Relaxed structures: GaAl4As5

In GaAl4As5, one As atom in 15 (site 2 of 5) was replaced by S or Ge. All runs used one cell of 30 atoms, in which the atoms and the lattice relaxed.

GaAl4As5 (R3m), relaxed in PBEsol (GPAW):
{"group": "R3m", "cell": {"a": 4.021, "c": 49.232}, "sites": [["Al", "3a", 0, 0, 0.2], ["Al", "3a", 0, 0, 0.4001], ["Al", "3a", 0, 0, 0.6], ["Al", "3a", 0, 0, 0.8], ["As", "3a", 0, 0, 0.15], ["As", "3a", 0, 0, 0.3501], ["As", "3a", 0, 0, 0.55], ["As", "3a", 0, 0, 0.75], ["As", "3a", 0, 0, 0.9498], ["Ga", "3a", 0, 0, 0.9999]]}

S substituting for As (site 2 of 5) in GaAl4As5 (R3m), 1 in 15, relaxed in PBEsol (GPAW):
30
Lattice="6.0286 3.4825 0.0043 0.0016 6.9622 -0.0043 -1.9915 1.1498 16.3175" pbc="T T T"
As 2.019 3.48 2.45
As 0.007 6.955 2.445
As 4.021 6.963 2.46
Al 0.006 2.317 3.252
Al 2.013 5.797 3.266
Al 4.027 9.284 3.266
As 0.019 2.31 5.72
As 2.011 5.793 5.729
As 4.029 9.288 5.729
Al -0.003 4.627 6.531
Al 4.03 4.653 6.535
Al 2.031 8.112 6.533
As -0.004 4.632 9.003
As 4.025 4.651 9.007
As 2.022 8.117 9.001
Al 2.015 3.479 9.78
Al 0.006 6.959 9.776
Al 4.02 6.963 9.798
As 2.023 3.469 12.23
As 0.019 6.957 12.225
S 4.033 6.955 12.236
Al 2.034 5.796 13.046
Al 4.038 9.267 13.046
Al 0.006 2.318 13.053
As 0.001 2.32 15.485
As 2.049 5.805 15.482
As 4.038 9.25 15.482
Ga 0.03 4.638 16.301
Ga 2.017 8.119 16.31
Ga 4.039 11.581 16.301

Ge substituting for As (site 2 of 5) in GaAl4As5 (R3m), 1 in 15, relaxed in PBEsol (GPAW):
30
Lattice="6.0326 3.4815 -0.0006 -0.0012 6.9651 0.0006 -2.0137 1.1626 16.4626" pbc="T T T"
Ga 0 0.01 0.018
Ga 2.002 3.477 0.018
Ga 4.03 6.959 0.015
As 2.008 3.481 2.487
As -0.001 6.968 2.488
As 4.023 6.963 2.483
Al -0.001 2.322 3.3
Al 2.011 5.805 3.293
Al 4.02 9.285 3.293
As -0.006 2.325 5.762
As 2.014 5.807 5.757
As 4.02 9.281 5.757
Al 0.004 4.649 6.579
Al 4.019 4.635 6.578
Al 2.004 8.129 6.579
As 0.002 4.647 9.036
As 4.02 4.639 9.036
As 2.004 8.129 9.037
Al 2.009 3.484 9.87
Al -0.003 6.966 9.87
Al 4.02 6.965 9.867
As 2.009 3.484 12.346
As -0.003 6.965 12.346
Ge 4.019 6.966 12.32
Al -0.016 2.331 13.173
Al 2.02 5.813 13.175
Al 4.017 9.273 13.175
As 0.007 2.318 15.644
As 1.998 5.799 15.644
As 4.019 9.299 15.644
